Relaxed structures: PdAu2Al6

Films of PdAu2Al6 with (100) faces were cut to different thicknesses. Each has the bulk's composition, and bare surfaces. Indices refer to the conventional cell of the ordered crystal (Immm). On the cubic axes of the simpler crystal in which Pd and Au aren't told apart, (100) is of the type {110}. The in-plane lattice was held at the bulk's, and all atoms relaxed.

PdAu2Al6 (Immm), relaxed in PBEsol:
{"group": "Immm", "cell": {"a": 4.229, "b": 5.968, "c": 12.639}, "sites": [["Al", "4h", 0, 0.2603, 0.5], ["Al", "8l", 0, 0.2459, 0.1632], ["Au", "4i", 0, 0, 0.3336], ["Pd", "2a", 0, 0, 0]]}

PdAu2Al6 (Immm), relaxed in r2SCAN+SOC:
{"group": "Immm", "cell": {"a": 4.223, "b": 5.956, "c": 12.674}, "sites": [["Al", "4h", 0, 0.2585, 0.5], ["Al", "8l", 0, 0.2457, 0.1635], ["Au", "4i", 0, 0, 0.3334], ["Pd", "2a", 0, 0, 0]]}

The (100) surface of PdAu2Al6 (Immm), 4.2 Å film, relaxed in r2SCAN:
18
Lattice="12.6655 0 0 0 5.9766 0 0 0 15.1144" pbc="T T F"
Al 4.256 1.534 6.512
Al 8.41 1.534 6.512
Au 2.116 2.988 6.529
Pd 6.333 2.988 6.529
Au 10.549 2.988 6.529
Al 4.256 4.442 6.512
Al 8.41 4.442 6.512
Al 0 1.503 6.634
Al 0 4.474 6.634
Al 6.333 1.486 8.48
Al 6.333 4.491 8.48
Pd 0 0 8.586
Au 4.217 0 8.585
Au 8.449 0 8.585
Al 2.077 1.454 8.602
Al 10.589 1.454 8.602
Al 2.077 4.523 8.602
Al 10.589 4.523 8.602

The (100) surface of PdAu2Al6 (Immm), 4.2 Å film, relaxed in PBEsol:
18
Lattice="12.6386 0 0 0 5.9681 0 0 0 15.1144" pbc="T T F"
Al 4.254 1.526 6.512
Al 8.385 1.526 6.512
Au 2.117 2.984 6.518
Pd 6.319 2.984 6.544
Au 10.521 2.984 6.518
Al 4.254 4.442 6.512
Al 8.385 4.442 6.512
Al 0 1.5 6.615
Al 0 4.468 6.615
Al 6.319 1.484 8.5
Al 6.319 4.484 8.5
Pd 0 0 8.571
Au 4.202 0 8.596
Au 8.437 0 8.596
Al 2.065 1.458 8.602
Al 10.573 1.458 8.602
Al 2.065 4.51 8.602
Al 10.573 4.51 8.602

The (100) surface of PdAu2Al6 (Immm), 4.2 Å film, relaxed in r2SCAN+SOC:
18
Lattice="12.6716 0 0 0 5.9563 0 0 0 15.1144" pbc="T T F"
Al 4.25 1.536 6.517
Al 8.422 1.536 6.517
Au 2.113 2.978 6.544
Pd 6.336 2.978 6.519
Au 10.558 2.978 6.544
Al 4.25 4.421 6.517
Al 8.422 4.421 6.517
Al 0 1.499 6.64
Al 0 4.457 6.64
Al 6.336 1.479 8.474
Al 6.336 4.478 8.474
Pd 0 0 8.596
Au 4.223 0 8.571
Au 8.449 0 8.571
Al 2.086 1.443 8.598
Al 10.586 1.443 8.598
Al 2.086 4.514 8.598
Al 10.586 4.514 8.598

The (100) surface of PdAu2Al6 (Immm), 6.3 Å film, relaxed in r2SCAN:
27
Lattice="12.6655 0 0 0 5.9766 0 0 0 17.2288" pbc="T T F"
Al 0 1.45 6.538
Al 4.267 1.503 6.51
Al 8.399 1.503 6.51
Pd 6.333 2.988 6.547
Al 0 4.527 6.538
Al 4.267 4.474 6.51
Al 8.399 4.474 6.51
Au 2.117 2.988 6.558
Au 10.548 2.988 6.558
Pd 0 0 8.614
Au 4.235 0 8.614
Au 8.431 0 8.614
Al 2.084 1.444 8.614
Al 10.581 1.444 8.614
Al 6.333 1.569 8.614
Al 6.333 4.408 8.614
Al 2.084 4.533 8.614
Al 10.581 4.533 8.614
Al 0 1.45 10.691
Al 4.267 1.503 10.719
Al 8.399 1.503 10.719
Au 2.117 2.988 10.671
Pd 6.333 2.988 10.682
Au 10.548 2.988 10.671
Al 0 4.527 10.691
Al 4.267 4.474 10.719
Al 8.399 4.474 10.719

The (100) surface of PdAu2Al6 (Immm), 6.3 Å film, relaxed in PBEsol:
27
Lattice="12.6386 0 0 0 5.9681 0 0 0 17.2288" pbc="T T F"
Al 0 1.449 6.529
Al 4.265 1.496 6.491
Al 8.374 1.496 6.491
Au 2.116 2.984 6.543
Pd 6.319 2.984 6.549
Au 10.523 2.984 6.543
Al 0 4.519 6.529
Al 4.265 4.472 6.491
Al 8.374 4.472 6.491
Pd 0 0 8.614
Au 4.222 0 8.614
Au 8.417 0 8.614
Al 2.079 1.458 8.614
Al 10.56 1.458 8.614
Al 6.319 1.571 8.614
Al 6.319 4.397 8.614
Al 2.079 4.51 8.614
Al 10.56 4.51 8.614
Al 0 1.449 10.7
Al 4.265 1.496 10.738
Al 8.374 1.496 10.738
Au 2.116 2.984 10.686
Pd 6.319 2.984 10.679
Au 10.523 2.984 10.686
Al 0 4.519 10.7
Al 4.265 4.472 10.738
Al 8.374 4.472 10.738

The (100) surface of PdAu2Al6 (Immm), 6.3 Å film, relaxed in r2SCAN+SOC:
27
Lattice="12.6716 0 0 0 5.9563 0 0 0 17.2288" pbc="T T F"
Al 0 1.455 6.536
Al 4.261 1.504 6.513
Al 8.41 1.504 6.513
Pd 6.336 2.978 6.547
Al 0 4.502 6.536
Al 4.261 4.452 6.513
Al 8.41 4.452 6.513
Au 2.116 2.978 6.563
Au 10.555 2.978 6.563
Pd 0 0 8.614
Au 4.235 0 8.614
Au 8.437 0 8.614
Al 2.085 1.441 8.614
Al 10.587 1.441 8.614
Al 6.336 1.557 8.614
Al 6.336 4.399 8.614
Al 2.085 4.515 8.614
Al 10.587 4.515 8.614
Al 0 1.455 10.692
Al 4.261 1.504 10.716
Al 8.41 1.504 10.716
Au 2.116 2.978 10.666
Pd 6.336 2.978 10.681
Au 10.555 2.978 10.666
Al 0 4.502 10.692
Al 4.261 4.452 10.716
Al 8.41 4.452 10.716

The (100) surface of PdAu2Al6 (Immm), 8.5 Å film, relaxed in r2SCAN:
36
Lattice="12.6655 0 0 0 5.9766 0 0 0 19.3432" pbc="T T F"
Al 0 1.546 6.596
Al 4.267 1.572 6.61
Al 8.399 1.572 6.61
Au 2.123 2.988 6.57
Pd 6.333 2.988 6.609
Au 10.542 2.988 6.57
Al 0 4.431 6.596
Al 4.267 4.404 6.61
Al 8.399 4.404 6.61
Pd 0 0 8.569
Al 2.078 1.427 8.61
Al 10.587 1.427 8.61
Al 2.078 4.55 8.61
Al 10.587 4.55 8.61
Au 4.235 0 8.654
Au 8.43 0 8.654
Al 6.333 1.542 8.651
Al 6.333 4.434 8.651
Al 0 1.446 10.692
Al 4.254 1.561 10.733
Al 8.411 1.561 10.733
Au 2.097 2.988 10.69
Au 10.568 2.988 10.69
Al 4.254 4.415 10.733
Al 8.411 4.415 10.733
Al 0 4.531 10.692
Pd 6.333 2.988 10.774
Pd 0 0 12.734
Al 2.066 1.416 12.734
Al 6.333 1.443 12.747
Al 10.6 1.416 12.734
Al 6.333 4.534 12.747
Al 2.066 4.56 12.734
Al 10.6 4.56 12.734
Au 4.209 0 12.773
Au 8.456 0 12.773

The (100) surface of PdAu2Al6 (Immm), 8.5 Å film, relaxed in PBEsol:
36
Lattice="12.6386 0 0 0 5.9681 0 0 0 19.3432" pbc="T T F"
Au 2.123 2.984 6.535
Au 10.516 2.984 6.535
Al 0 1.513 6.562
Al 4.267 1.537 6.57
Al 8.372 1.537 6.57
Pd 6.319 2.984 6.595
Al 4.267 4.431 6.57
Al 8.372 4.431 6.57
Al 0 4.455 6.562
Pd 0 0 8.576
Al 2.073 1.441 8.601
Al 10.565 1.441 8.601
Al 6.319 1.548 8.647
Al 6.319 4.42 8.647
Al 2.073 4.527 8.601
Al 10.565 4.527 8.601
Au 4.224 0 8.66
Au 8.415 0 8.66
Al 0 1.436 10.696
Al 4.246 1.543 10.742
Al 8.393 1.543 10.742
Au 2.096 2.984 10.684
Au 10.543 2.984 10.684
Al 4.246 4.425 10.742
Al 8.393 4.425 10.742
Al 0 4.532 10.696
Pd 6.319 2.984 10.767
Pd 0 0 12.748
Au 4.197 0 12.809
Au 8.442 0 12.809
Al 2.052 1.447 12.773
Al 10.586 1.447 12.773
Al 6.319 1.471 12.781
Al 2.052 4.521 12.773
Al 6.319 4.497 12.781
Al 10.586 4.521 12.773

The (100) surface of PdAu2Al6 (Immm), 8.5 Å film, relaxed in r2SCAN+SOC:
36
Lattice="12.6716 0 0 0 5.9563 0 0 0 19.3432" pbc="T T F"
Al 0 1.544 6.609
Al 4.262 1.567 6.607
Al 8.41 1.567 6.607
Au 2.122 2.978 6.586
Pd 6.336 2.978 6.599
Au 10.55 2.978 6.586
Al 0 4.413 6.609
Al 4.262 4.39 6.607
Al 8.41 4.39 6.607
Pd 0 0 8.581
Au 4.235 0 8.645
Au 8.437 0 8.645
Al 2.081 1.427 8.62
Al 10.591 1.427 8.62
Al 6.336 1.533 8.641
Al 6.336 4.423 8.641
Al 2.081 4.53 8.62
Al 10.591 4.53 8.62
Al 0 1.445 10.702
Al 4.255 1.552 10.724
Al 8.417 1.552 10.724
Au 2.101 2.978 10.699
Au 10.571 2.978 10.699
Al 4.255 4.405 10.724
Al 8.417 4.405 10.724
Al 0 4.511 10.702
Pd 6.336 2.978 10.762
Pd 0 0 12.744
Al 2.074 1.412 12.736
Al 6.336 1.434 12.734
Al 10.598 1.412 12.736
Al 2.074 4.545 12.736
Al 6.336 4.522 12.734
Al 10.598 4.545 12.736
Au 4.214 0 12.758
Au 8.458 0 12.758
